Relaxed structures: SnGeSi8

In SnGeSi8, a fraction x of the Si atoms was replaced by C. Every composition used one cell of 10 atoms with 8 of these sites, and the atoms and the lattice relaxed.

SnGeSi8 (Cm), relaxed in r2SCAN (VASP):
{"group": "Cm", "cell": {"a": 20.459, "b": 3.933, "c": 5.574, "beta": 105.78}, "sites": [["Ge", "2a", 0.2998, 0, 0.0587], ["Si", "2a", 0.0992, 0, 0.8097], ["Si", "2a", 0.2022, 0, 0.6992], ["Si", "2a", 0.208, 0.5, 0.4687], ["Si", "2a", 0.3037, 0.5, 0.3132], ["Si", "2a", 0.3982, 0, 0.8979], ["Si", "2a", 0.4009, 0.5, 0.6592], ["Si", "2a", 0.492, 0, 0.2517], ["Si", "2a", 0.496, 0.5, 0.4937], ["Sn", "2a", 0.1001, 0.5, 0.0978]]}

SnGeSi8 (Cm), relaxed in PBEsol (VASP):
{"group": "Cm", "cell": {"a": 20.43, "b": 3.928, "c": 5.565, "beta": 105.78}, "sites": [["Ge", "2a", 0.2997, 0, 0.0588], ["Si", "2a", 0.0992, 0, 0.8096], ["Si", "2a", 0.2022, 0, 0.6993], ["Si", "2a", 0.2081, 0.5, 0.4687], ["Si", "2a", 0.3039, 0.5, 0.3131], ["Si", "2a", 0.3979, 0, 0.8975], ["Si", "2a", 0.401, 0.5, 0.6596], ["Si", "2a", 0.4919, 0, 0.2516], ["Si", "2a", 0.496, 0.5, 0.4936], ["Sn", "2a", 0.1001, 0.5, 0.0984]]}

SnGeSi5C3 (Cm), relaxed in r2SCAN (VASP):
{"group": "Cm", "cell": {"a": 18.249, "b": 3.454, "c": 4.989, "beta": 105.33}, "sites": [["C", "2a", 0.1076, 0, 0.7819], ["C", "2a", 0.2004, 0.5, 0.4461], ["C", "2a", 0.3992, 0, 0.9319], ["Ge", "2a", 0.301, 0, 0.0427], ["Si", "2a", 0.0074, 0, 0.5405], ["Si", "2a", 0.193, 0, 0.6411], ["Si", "2a", 0.2945, 0.5, 0.3475], ["Si", "2a", 0.4019, 0.5, 0.7324], ["Si", "2a", 0.4875, 0, 0.2314], ["Sn", "2a", 0.1075, 0.5, 0.0544]]}

SnGeSi5C3 (Cm), relaxed in PBEsol (VASP):
{"group": "Cm", "cell": {"a": 18.237, "b": 3.419, "c": 5.003, "beta": 105.26}, "sites": [["C", "2a", 0.1079, 0, 0.7815], ["C", "2a", 0.1999, 0.5, 0.4438], ["C", "2a", 0.3991, 0, 0.9337], ["Ge", "2a", 0.3006, 0, 0.0373], ["Si", "2a", 0.0077, 0, 0.5437], ["Si", "2a", 0.1925, 0, 0.6363], ["Si", "2a", 0.2948, 0.5, 0.3526], ["Si", "2a", 0.4025, 0.5, 0.7362], ["Si", "2a", 0.4876, 0, 0.2309], ["Sn", "2a", 0.1075, 0.5, 0.0541]]}

SnGeSi4C4 (Cm), relaxed in r2SCAN (VASP):
{"group": "Cm", "cell": {"a": 17.395, "b": 3.251, "c": 4.791, "beta": 105.47}, "sites": [["C", "2a", 0.0921, 0, 0.7768], ["C", "2a", 0.2026, 0.5, 0.4746], ["C", "2a", 0.4103, 0.5, 0.6704], ["C", "2a", 0.4942, 0, 0.2522], ["Ge", "2a", 0.2988, 0, 0.055], ["Si", "2a", 0.1864, 0, 0.6642], ["Si", "2a", 0.3054, 0.5, 0.4006], ["Si", "2a", 0.4138, 0, 0.8976], ["Si", "2a", 0.4958, 0.5, 0.4784], ["Sn", "2a", 0.1005, 0.5, 0.0802]]}

SnGeSi4C4 (Cm), relaxed in PBEsol (VASP):
{"group": "Cm", "cell": {"a": 17.392, "b": 3.243, "c": 4.784, "beta": 105.43}, "sites": [["C", "2a", 0.0917, 0, 0.7775], ["C", "2a", 0.2022, 0.5, 0.4737], ["C", "2a", 0.4106, 0.5, 0.6704], ["C", "2a", 0.4946, 0, 0.2523], ["Ge", "2a", 0.2988, 0, 0.0539], ["Si", "2a", 0.186, 0, 0.6636], ["Si", "2a", 0.3056, 0.5, 0.4038], ["Si", "2a", 0.4142, 0, 0.8969], ["Si", "2a", 0.4957, 0.5, 0.4777], ["Sn", "2a", 0.1005, 0.5, 0.0804]]}

SnGeSiC7 (Cm), relaxed in PBEsol (VASP):
{"group": "Cm", "cell": {"a": 15.643, "b": 2.944, "c": 4.29, "beta": 105.36}, "sites": [["C", "2a", 0.107, 0, 0.7407], ["C", "2a", 0.2004, 0, 0.6897], ["C", "2a", 0.2191, 0.5, 0.5082], ["C", "2a", 0.306, 0.5, 0.4013], ["C", "2a", 0.3945, 0.5, 0.6777], ["C", "2a", 0.3997, 0, 0.8922], ["C", "2a", 0.4776, 0, 0.1922], ["Ge", "2a", 0.3002, 0, 0.0946], ["Si", "2a", 0.4913, 0.5, 0.4649], ["Sn", "2a", 0.1043, 0.5, 0.0885]]}

SnGeC8 (Cm), relaxed in PBEsol (VASP):
{"group": "Cm", "cell": {"a": 14.828, "b": 2.798, "c": 4.195, "beta": 105.19}, "sites": [["C", "2a", 0.0906, 0, 0.7073], ["C", "2a", 0.192, 0, 0.6688], ["C", "2a", 0.2193, 0.5, 0.5041], ["C", "2a", 0.3118, 0.5, 0.4086], ["C", "2a", 0.4075, 0.5, 0.6763], ["C", "2a", 0.4081, 0, 0.8994], ["C", "2a", 0.4802, 0, 0.2487], ["C", "2a", 0.4891, 0.5, 0.4715], ["Ge", "2a", 0.2999, 0, 0.083], ["Sn", "2a", 0.1013, 0.5, 0.0822]]}
